Relaxed structures: CaVO3

Hydrostatic pressure was applied to CaVO3. The atoms and the lattice relaxed at each pressure.

CaVO3 (Pnma), spin-polarized, relaxed in r2SCAN (VASP):
{"group": "Pnma", "cell": {"a": 5.36, "b": 7.522, "c": 5.315}, "sites": [["Ca", "4c", 0.0342, 0.25, 0.4937], ["O", "4c", 0.0111, 0.75, 0.0631], ["O", "8d", 0.2156, 0.533, 0.7151], ["V", "4a", 0, 0, 0]]}

CaVO3 (Pnma), spin-polarized, relaxed in PBEsol (Quantum ESPRESSO) (doubtful):
{"group": "Pnma", "cell": {"a": 5.311, "b": 7.482, "c": 5.264}, "sites": [["Ca", "4c", 0.0345, 0.25, 0.4947], ["O", "4c", 0.0101, 0.75, 0.0585], ["O", "8d", 0.2145, 0.5303, 0.714], ["V", "4a", 0, 0, 0]]}

CaVO3 (Pnma), at 2 GPa, spin-polarized, relaxed in r2SCAN (VASP):
{"group": "Pnma", "cell": {"a": 5.34, "b": 7.499, "c": 5.298}, "sites": [["Ca", "4c", 0.0343, 0.25, 0.4937], ["O", "4c", 0.011, 0.75, 0.0636], ["O", "8d", 0.2155, 0.5332, 0.7145], ["V", "4a", 0, 0, 0]]}

CaVO3 (Pnma), at 2 GPa, spin-polarized, relaxed in PBEsol (Quantum ESPRESSO) (doubtful):
{"group": "Pnma", "cell": {"a": 5.293, "b": 7.459, "c": 5.247}, "sites": [["Ca", "4c", 0.0348, 0.25, 0.4947], ["O", "4c", 0.01, 0.75, 0.0592], ["O", "8d", 0.2139, 0.5307, 0.7133], ["V", "4a", 0, 0, 0]]}

CaVO3 (Pnma), at 4 GPa, spin-polarized, relaxed in r2SCAN (VASP):
{"group": "Pnma", "cell": {"a": 5.323, "b": 7.477, "c": 5.282}, "sites": [["Ca", "4c", 0.0345, 0.25, 0.4937], ["O", "4c", 0.0109, 0.75, 0.0641], ["O", "8d", 0.2149, 0.5334, 0.714], ["V", "4a", 0, 0, 0]]}

CaVO3 (Pnma), at 4 GPa, spin-polarized, relaxed in PBEsol (Quantum ESPRESSO) (doubtful):
{"group": "Pnma", "cell": {"a": 5.276, "b": 7.437, "c": 5.23}, "sites": [["Ca", "4c", 0.0351, 0.25, 0.4947], ["O", "4c", 0.01, 0.75, 0.0598], ["O", "8d", 0.2133, 0.531, 0.7127], ["V", "4a", 0, 0, 0]]}

CaVO3 (Pnma), at 8 GPa, spin-polarized, relaxed in r2SCAN (VASP):
{"group": "Pnma", "cell": {"a": 5.29, "b": 7.435, "c": 5.251}, "sites": [["Ca", "4c", 0.0351, 0.25, 0.4937], ["O", "4c", 0.0106, 0.75, 0.0651], ["O", "8d", 0.2139, 0.5339, 0.7131], ["V", "4a", 0, 0, 0]]}

CaVO3 (Pnma), at 8 GPa, spin-polarized, relaxed in PBEsol (Quantum ESPRESSO) (doubtful):
{"group": "Pnma", "cell": {"a": 5.243, "b": 7.397, "c": 5.198}, "sites": [["Ca", "4c", 0.0357, 0.25, 0.4946], ["O", "4c", 0.0098, 0.75, 0.0609], ["O", "8d", 0.2122, 0.5315, 0.7115], ["V", "4a", 0, 0, 0]]}
